Relaxed structures: ScZnGaO4

In ScZnGaO4, every Ga atom was replaced by Al or In. Each began in the structure of ScZnGaO4, and the atoms and the lattice relaxed within its symmetry.

ScZnGaO4 (Imma), relaxed in r2SCAN (our DFT code):
{"group": "Imma", "cell": {"a": 5.967, "b": 6.118, "c": 8.51}, "sites": [["Ga", "4d", 0.25, 0.25, 0.75], ["O", "8h", 0, 0.0276, 0.7528], ["O", "8i", 0.2352, 0.25, 0.9852], ["Sc", "4a", 0, 0, 0], ["Zn", "4e", 0, 0.25, 0.3775]]}

ScZnGaO4 (Imma), relaxed in BEEF-vdW (VASP):
{"group": "Imma", "cell": {"a": 6.073, "b": 6.206, "c": 8.654}, "sites": [["Ga", "4d", 0.25, 0.25, 0.75], ["O", "8h", 0, 0.0276, 0.7541], ["O", "8i", 0.2332, 0.25, 0.9859], ["Sc", "4a", 0, 0, 0], ["Zn", "4e", 0, 0.25, 0.3783]]}

ScZnGaO4 (Imma), relaxed in r2SCAN+D3(BJ) (our DFT code):
{"group": "Imma", "cell": {"a": 5.949, "b": 6.101, "c": 8.483}, "sites": [["Ga", "4d", 0.25, 0.25, 0.75], ["O", "8h", 0, 0.0274, 0.7526], ["O", "8i", 0.2355, 0.25, 0.9854], ["Sc", "4a", 0, 0, 0], ["Zn", "4e", 0, 0.25, 0.3771]]}

ScZnAlO4 (Imma), relaxed in r2SCAN (our DFT code):
{"group": "Imma", "cell": {"a": 5.839, "b": 6.059, "c": 8.416}, "sites": [["Al", "4c", 0.25, 0.25, 0.25], ["O", "8h", 0, 0.0345, 0.248], ["O", "8i", 0.2387, 0.25, 0.0226], ["Sc", "4a", 0, 0, 0], ["Zn", "4e", 0, 0.25, 0.6237]]}

ScZnAlO4 (Imma), relaxed in PBEsol (our DFT code):
{"group": "Imma", "cell": {"a": 5.836, "b": 6.047, "c": 8.404}, "sites": [["Al", "4c", 0.25, 0.25, 0.25], ["O", "8h", 0, 0.0339, 0.2479], ["O", "8i", 0.2383, 0.25, 0.0218], ["Sc", "4a", 0, 0, 0], ["Zn", "4e", 0, 0.25, 0.6241]]}

ScZnAlO4 (Imma), relaxed in BEEF-vdW (VASP):
{"group": "Imma", "cell": {"a": 5.925, "b": 6.14, "c": 8.531}, "sites": [["Al", "4d", 0.25, 0.25, 0.75], ["O", "8h", 0, 0.0357, 0.7528], ["O", "8i", 0.2371, 0.25, 0.9769], ["Sc", "4a", 0, 0, 0], ["Zn", "4e", 0, 0.25, 0.3767]]}

ScZnAlO4 (Imma), relaxed in r2SCAN+D3(BJ) (our DFT code):
{"group": "Imma", "cell": {"a": 5.818, "b": 6.04, "c": 8.392}, "sites": [["Al", "4c", 0.25, 0.25, 0.25], ["O", "8h", 0, 0.0343, 0.2481], ["O", "8i", 0.2391, 0.25, 0.0225], ["Sc", "4a", 0, 0, 0], ["Zn", "4e", 0, 0.25, 0.6243]]}

ScZnInO4 (Imma), relaxed in PBEsol (our DFT code):
{"group": "Imma", "cell": {"a": 6.213, "b": 6.241, "c": 8.818}, "sites": [["In", "4a", 0, 0, 0], ["O", "8h", 0, 0.0206, 0.7519], ["O", "8i", 0.2413, 0.25, 0.9902], ["Sc", "4d", 0.25, 0.25, 0.75], ["Zn", "4e", 0, 0.25, 0.3731]]}

ScZnInO4 (Imma), relaxed in BEEF-vdW (VASP):
{"group": "Imma", "cell": {"a": 6.319, "b": 6.356, "c": 8.985}, "sites": [["In", "4a", 0, 0, 0], ["O", "8h", 0, 0.022, 0.7529], ["O", "8i", 0.24, 0.25, 0.9891], ["Sc", "4d", 0.25, 0.25, 0.75], ["Zn", "4e", 0, 0.25, 0.3732]]}

ScZnInO4 (Imma), relaxed in r2SCAN+D3(BJ) (our DFT code):
{"group": "Imma", "cell": {"a": 6.212, "b": 6.235, "c": 8.804}, "sites": [["In", "4a", 0, 0, 0], ["O", "8h", 0, 0.0198, 0.7526], ["O", "8i", 0.2405, 0.25, 0.9907], ["Sc", "4d", 0.25, 0.25, 0.75], ["Zn", "4e", 0, 0.25, 0.3736]]}

ScZnAlO4 (Imma), held on the lattice of ScZnGaO4, relaxed in r2SCAN (our DFT code):
{"group": "Imma", "cell": {"a": 5.967, "b": 6.118, "c": 8.51}, "sites": [["Al", "4d", 0.25, 0.25, 0.75], ["O", "8h", 0, 0.0353, 0.7524], ["O", "8i", 0.2366, 0.25, 0.9769], ["Sc", "4a", 0, 0, 0], ["Zn", "4e", 0, 0.25, 0.3797]]}

ScZnAlO4 (Imma), held on the lattice of ScZnGaO4, relaxed in PBEsol (our DFT code):
{"group": "Imma", "cell": {"a": 5.966, "b": 6.105, "c": 8.5}, "sites": [["Al", "4d", 0.25, 0.25, 0.75], ["O", "8h", 0, 0.0346, 0.7525], ["O", "8i", 0.2361, 0.25, 0.9778], ["Sc", "4a", 0, 0, 0], ["Zn", "4e", 0, 0.25, 0.3794]]}

ScZnAlO4 (Imma), held on the lattice of ScZnGaO4, relaxed in BEEF-vdW (VASP):
{"group": "Imma", "cell": {"a": 6.073, "b": 6.206, "c": 8.655}, "sites": [["Al", "4d", 0.25, 0.25, 0.75], ["O", "8h", 0, 0.0365, 0.7535], ["O", "8i", 0.2348, 0.25, 0.9761], ["Sc", "4a", 0, 0, 0], ["Zn", "4e", 0, 0.25, 0.3805]]}

ScZnAlO4 (Imma), held on the lattice of ScZnGaO4, relaxed in r2SCAN+D3(BJ) (our DFT code):
{"group": "Imma", "cell": {"a": 5.949, "b": 6.101, "c": 8.483}, "sites": [["Al", "4d", 0.25, 0.25, 0.75], ["O", "8h", 0, 0.0351, 0.7522], ["O", "8i", 0.2369, 0.25, 0.977], ["Sc", "4a", 0, 0, 0], ["Zn", "4e", 0, 0.25, 0.3792]]}
